Relaxed structures: Sr2Hg4TlIn

In Sr2Hg4TlIn, every Hg atom was replaced by Zn or Cd. Each began in the structure of Sr2Hg4TlIn, and the atoms and the lattice relaxed within its symmetry.

Sr2Zn4TlIn (R-3m), held on the lattice of Sr2Hg4TlIn, relaxed in PBEsol (VASP):
{"group": "R-3m", "cell": {"a": 5.283, "c": 25.953}, "sites": [["In", "3a", 0, 0, 0], ["Sr", "6c", 0, 0, 0.2499], ["Tl", "3b", 0, 0, 0.5], ["Zn", "6c", 0, 0, 0.1233], ["Zn", "6c", 0, 0, 0.3732]]}
